Crystal record: Pb2HgZn2Se5 (R3m)

Pb2HgZn2Se5 was built from Mg2HgZn2Se5 (R3m; itself made from ZnSe by substitution) by replacing Mg by Pb.

Structure relaxed by r2SCAN in the program VASP. Also run on that structure: the hybrid HSE06 (VASP). Relaxed separately: PBEsol (VASP) and the machine-learned potential SevenNet-l3i5.

Computing times, on virtual CPUs of a shared Intel Xeon server
Method | k-points | One run
r2SCAN (VASP) | 7×7×7 | 5.8 min on 8 CPUs
PBEsol (VASP) | 7×7×7 | 3.7 min on 2 CPUs
HSE06 (VASP) | 4×4×4 | 17 min on 16 CPUs
SevenNet-l3i5 | n/a | under 1 s on 1 CPU
One run is the wall time to compute the 10-atom cell from scratch, at fixed geometry with those k-points, plus any analysis of its bands, orbitals and charges, which differs between methods.

A machine-learned potential finds that this structure, once disturbed, distorts and gains at least 69 meV per atom. Spin-orbit coupling is left out of the properties listed below, though the crystal holds Hg and Pb.

data_Pb2HgZn2Se5
_symmetry_space_group_name_H-M 'R3m'
_symmetry_Int_Tables_number 160
_cell_length_a 4.169
_cell_length_b 4.169
_cell_length_c 58.92
_cell_angle_alpha 90
_cell_angle_beta 90
_cell_angle_gamma 120
loop_
_atom_site_label
_atom_site_fract_x
_atom_site_fract_y
_atom_site_fract_z
Pb1 0 0 0.3935
Pb2 0 0 0.8073
Zn1 0 0 0.2097
Zn2 0 0 0.597
Se1 0 0 0.3391
Se2 0 0 0.7533
Se3 0 0 0.1668
Se4 0 0 0.5539
Se5 0 0 0.9414
Hg1 0 0 0.9879

Zn has 4 Se at 2.49 to 2.54 Å; Hg has 4 Se at 2.63 to 2.74 Å; Pb has 4 Se at 2.86 to 3.20 Å.

Method | Band gap (eV) | Formation energy (eV/atom) | Volume per atom (Å³)
r2SCAN | 0.14 | −0.526 | 29.57
HSE06 | 0.53 | n/a | n/a
PBEsol | 0.00 | −0.383 | 28.83
SevenNet-l3i5 | n/a | −0.459 | 30.82

AK13 in the program VASP disagrees on the band gap, giving 0.84 eV.

At 0 K, SevenNet-l3i5 finds a vibration that is very soft or unstable.